Relaxed structures: SiSn

In SiSn, a fraction x of the Sn atoms was replaced by C. Every composition used one cell of 12 atoms with 6 of these sites, and the atoms and the lattice relaxed.

SiSn (P-6m2), relaxed in PBEsol+D3(BJ) (GPAW):
{"group": "P-6m2", "cell": {"a": 4.18, "c": 6.901}, "sites": [["Si", "2i", "2/3", "1/3", 0.3296], ["Sn", "2g", 0, 0, 0.2022]]}

Si3Sn2C (P321), relaxed in PBEsol (VASP):
{"group": "P321", "cell": {"a": 6.604, "c": 6.317}, "sites": [["C", "2d", "1/3", "2/3", 0.7706], ["Si", "6g", 0.0482, 0.404, 0.6846], ["Sn", "2c", 0, 0, 0.2196], ["Sn", "2d", "1/3", "2/3", 0.1279]]}

Si3Sn2C (P321), relaxed in PBEsol+D3(BJ) (GPAW):
{"group": "P321", "cell": {"a": 6.552, "c": 6.263}, "sites": [["C", "2d", "1/3", "2/3", 0.772], ["Si", "6g", 0.0474, 0.4034, 0.6848], ["Sn", "2c", 0, 0, 0.2196], ["Sn", "2d", "1/3", "2/3", 0.1278]]}

Si3SnC2 (P321), relaxed in PBEsol (VASP):
{"group": "P321", "cell": {"a": 5.939, "c": 5.689}, "sites": [["C", "2c", 0, 0, 0.1373], ["C", "2d", "1/3", "2/3", 0.2391], ["Si", "6g", 0.0624, 0.3169, 0.2984], ["Sn", "2d", "1/3", "2/3", 0.847]]}

Si3SnC2 (P321), relaxed in PBEsol+D3(BJ) (GPAW):
{"group": "P321", "cell": {"a": 5.902, "c": 5.65}, "sites": [["C", "2c", 0, 0, 0.1371], ["C", "2d", "1/3", "2/3", 0.2389], ["Si", "6g", 0.0628, 0.3167, 0.2988], ["Sn", "2d", "1/3", "2/3", 0.8465]]}

Si3SnC2 (P321), relaxed in LDA (CP2K):
{"group": "P321", "cell": {"a": 5.883, "c": 5.649}, "sites": [["C", "2c", 0, 0, 0.1382], ["C", "2d", "1/3", "2/3", 0.2368], ["Si", "6g", 0.0601, 0.3175, 0.298], ["Sn", "2d", "1/3", "2/3", 0.8466]]}

Si6SnC5 (P31m), relaxed in PBEsol (VASP):
{"group": "P31m", "cell": {"a": 5.618, "c": 5.509}, "sites": [["C", "1a", 0, 0, 0.7661], ["C", "2b", "1/3", "2/3", 0.1436], ["C", "2b", "1/3", "2/3", 0.8569], ["Si", "3c", 0, 0.3439, 0.7227], ["Si", "3c", 0, 0.4223, 0.2968], ["Sn", "1a", 0, 0, 0.1742]]}

Si6SnC5 (P31m), relaxed in PBEsol+D3(BJ) (GPAW):
{"group": "P31m", "cell": {"a": 5.584, "c": 5.479}, "sites": [["C", "1a", 0, 0, 0.767], ["C", "2b", "1/3", "2/3", 0.1424], ["C", "2b", "1/3", "2/3", 0.8561], ["Si", "3c", 0, 0.3439, 0.7223], ["Si", "3c", 0, 0.4237, 0.2978], ["Sn", "1a", 0, 0, 0.1755]]}

SiC (P-6m2), relaxed in r2SCAN (VASP):
{"group": "P-6m2", "cell": {"a": 3.07, "c": 5.358}, "sites": [["C", "2g", 0, 0, 0.1533], ["Si", "2i", "2/3", "1/3", 0.2779]]}

SiC (P-6m2), relaxed in PBEsol+D3(BJ) (GPAW):
{"group": "P-6m2", "cell": {"a": 3.055, "c": 5.331}, "sites": [["C", "2g", 0, 0, 0.1508], ["Si", "2i", "2/3", "1/3", 0.2785]]}
